Relaxed structures: La2YNi

One point defect at a time was put into La2YNi: Ni vacancy; La-on-Y antisite; La interstitial. The perfect cell has 32 atoms. Its lattice was held, and the atoms relaxed.

La2YNi (Pnma), relaxed in r2SCAN:
{"group": "Pnma", "cell": {"a": 7.023, "b": 10.308, "c": 6.455}, "sites": [["La", "8d", 0.1755, 0.5707, 0.8219], ["Ni", "4c", 0.1146, 0.25, 0.0609], ["Y", "4c", 0.0368, 0.75, 0.3399]]}

A neutral Ni vacancy in La2YNi (Pnma), 32-atom cell, relaxed in PBEsol:
31
Lattice="-6.9322 0 6.2874 6.9322 0 6.2874 0 10.0309 0" pbc="T T T"
La -2.232 0.658 2.07
La -2.232 4.358 2.07
Y -0.226 7.523 2.177
Ni -2.66 7.523 3.568
Y 0.22 2.508 4.148
La 2.264 5.706 4.233
La 2.264 9.34 4.233
Y -3.191 2.508 5.201
La -1.209 5.686 5.226
La -1.209 9.361 5.226
Y 3.757 2.508 5.395
Ni 0.811 7.523 5.812
Ni -6.125 7.523 5.854
Ni -0.862 2.508 6.742
Ni 6.182 2.508 6.847
Y 3.227 7.523 7.236
La -5.71 0.656 7.311
La -5.71 4.359 7.311
Y -3.679 7.523 7.29
La 1.184 0.688 7.369
La 1.184 4.327 7.369
La -2.325 0.757 8.41
La -2.325 4.258 8.41
Y -0.254 7.523 8.417
Ni 2.654 2.508 8.89
Ni -2.649 7.523 9.889
Y 0.244 2.508 10.452
La 2.261 5.707 10.51
La 2.261 9.34 10.51
La -1.212 5.685 11.456
La -1.212 9.361 11.456

A neutral Ni vacancy in La2YNi (Pnma), 32-atom cell, relaxed in r2SCAN:
31
Lattice="-7.0234 0 6.455 7.0234 0 6.455 0 10.3075 0" pbc="T T T"
La -2.24 0.721 2.086
La -2.24 4.432 2.086
Y -0.266 7.731 2.215
Ni -2.718 7.731 3.611
Y 0.201 2.577 4.301
La -4.746 5.896 4.366
La 2.279 5.9 4.393
La -4.746 9.565 4.366
La 2.279 9.562 4.393
La -1.239 5.873 5.335
La -1.239 9.588 5.335
Y -3.239 2.577 5.351
Y 3.828 2.577 5.491
Ni 0.821 7.731 6.017
Ni -6.214 7.731 6.096
Ni -0.866 2.577 6.878
Ni 6.265 2.577 6.962
La -5.804 0.689 7.531
La -5.804 4.465 7.531
Y -3.745 7.731 7.517
Y 3.255 7.731 7.457
La 1.23 0.742 7.593
La 1.23 4.412 7.593
La -2.298 0.787 8.595
La -2.298 4.366 8.595
Y -0.251 7.731 8.609
Ni 2.697 2.577 9.215
Ni -2.689 7.731 10.092
Y 0.25 2.577 10.75
La -1.234 5.886 11.723
La -1.234 9.575 11.723

A neutral La-on-Y antisite in La2YNi (Pnma), 32-atom cell, relaxed in PBEsol:
32
Lattice="-6.9322 0 6.2874 6.9322 0 6.2874 0 10.0309 0" pbc="T T T"
Y -0.23 7.523 2.163
Ni 2.625 2.508 2.724
Ni -2.636 7.523 3.577
La 0.183 2.508 4.083
La -4.635 5.692 4.227
La 2.273 5.678 4.232
La -4.635 9.354 4.227
La 2.273 9.368 4.232
La -1.182 5.693 5.223
La -1.182 9.354 5.223
Y -3.247 2.508 5.312
Y 3.732 2.508 5.332
Ni -6.105 7.523 5.819
Ni 0.821 7.523 5.842
Ni 6.116 2.508 6.726
Ni -0.836 2.508 6.786
La -5.756 0.663 7.338
La -5.756 4.353 7.338
Y -3.702 7.523 7.274
Y 3.227 7.523 7.257
La 1.191 0.664 7.378
La 1.191 4.351 7.378
La 4.658 0.66 8.342
La 4.658 4.355 8.342
La -2.281 0.677 8.361
La -2.281 4.339 8.361
Y -0.238 7.523 8.465
Ni 2.661 2.508 8.962
Ni -2.663 7.523 9.89
Y 0.255 2.508 10.397
La -1.181 5.694 11.482
La -1.181 9.353 11.482

A neutral La-on-Y antisite in La2YNi (Pnma), 32-atom cell, relaxed in r2SCAN:
32
Lattice="-7.0234 0 6.455 7.0234 0 6.455 0 10.3075 0" pbc="T T T"
La 1.217 0.707 1.117
La 1.217 4.447 1.117
Y -0.252 7.731 2.191
Ni 2.684 2.577 2.869
Ni -2.695 7.731 3.616
La 0.188 2.577 4.199
La -4.713 5.882 4.377
La 2.294 5.877 4.386
La -4.713 9.579 4.377
La 2.294 9.585 4.386
La -1.218 5.884 5.324
La -1.218 9.577 5.324
Y -3.286 2.577 5.417
Y 3.805 2.577 5.457
Ni -6.208 7.731 6.045
Ni 0.807 7.731 6.081
Ni -0.835 2.577 6.872
Ni 6.227 2.577 6.864
Y -3.758 7.731 7.49
Y 3.25 7.731 7.477
La 1.221 0.72 7.613
La 1.221 4.434 7.613
La -2.297 0.739 8.544
La 4.738 0.71 8.518
La -2.297 4.415 8.544
La 4.738 4.443 8.518
Y -0.256 7.731 8.674
Ni 2.717 2.577 9.245
Ni -2.719 7.731 10.096
Y 0.283 2.577 10.711
La -1.218 5.883 11.749
La -1.218 9.578 11.749

A neutral La interstitial in La2YNi (Pnma), 32-atom cell, relaxed in PBEsol:
33
Lattice="-6.9322 0 6.2874 6.9322 0 6.2874 0 10.0309 0" pbc="T T T"
La 1.126 0.733 1.072
Y -0.368 7.558 1.942
La -2.238 0.825 2.162
La -1.897 4.329 2.384
Ni 2.566 2.461 2.624
Ni -2.564 7.569 3.662
La 1.906 5.699 3.898
La -4.476 5.735 4.078
La 2.239 9.203 4.124
La -4.615 9.415 4.21
Y 0.373 2.472 4.347
Y 3.702 2.123 5.19
La -1.124 9.296 5.213
Y -3.175 2.521 5.305
La -1.197 5.677 5.367
Ni -6.035 7.617 5.709
Ni 0.95 7.343 5.995
La 3.463 5.001 6.286
Ni 5.984 2.685 6.577
Ni -0.895 2.41 6.863
La -5.73 4.352 7.203
Y -3.754 7.508 7.264
La 1.191 0.69 7.415
Y 3.234 7.897 7.379
La 0.923 4.239 7.63
La -2.315 0.613 8.363
Y -0.26 7.589 8.417
La -2.452 4.291 8.492
Ni 2.701 2.62 8.93
Ni -2.697 7.41 9.925
Y 0.263 2.439 10.445
La -0.923 5.794 11.236
La -1.187 9.338 11.444

A neutral La interstitial in La2YNi (Pnma), 32-atom cell, relaxed in r2SCAN:
33
Lattice="-7.0234 0 6.455 7.0234 0 6.455 0 10.3075 0" pbc="T T T"
La 1.058 0.829 1.157
Y -0.347 7.786 2.013
La -1.909 4.453 2.427
Ni 2.578 2.574 2.741
Ni -2.587 7.801 3.715
La 2.018 5.889 4.07
La -4.511 5.946 4.203
La 2.288 9.424 4.315
La -4.66 9.649 4.383
Y 0.4 2.553 4.519
Y 3.794 2.118 5.25
La -1.089 9.55 5.282
Y -3.204 2.637 5.455
La -1.17 5.861 5.463
Ni -6.15 7.849 5.888
Ni 0.954 7.567 6.186
La 3.477 4.841 6.465
Ni 6.044 2.789 6.717
Ni -0.899 2.438 7.036
Y -3.827 7.711 7.431
La -5.857 4.507 7.456
Y 3.297 8.007 7.569
La 1.187 0.707 7.699
La 0.937 4.309 7.874
La -2.39 0.666 8.521
La 4.694 0.895 8.591
Y -0.273 7.76 8.6
La -2.509 4.368 8.675
Ni 2.726 2.672 9.306
Ni -2.701 7.668 9.989
Y 0.292 2.558 10.778
La -0.984 6.052 11.556
La -1.164 9.581 11.638
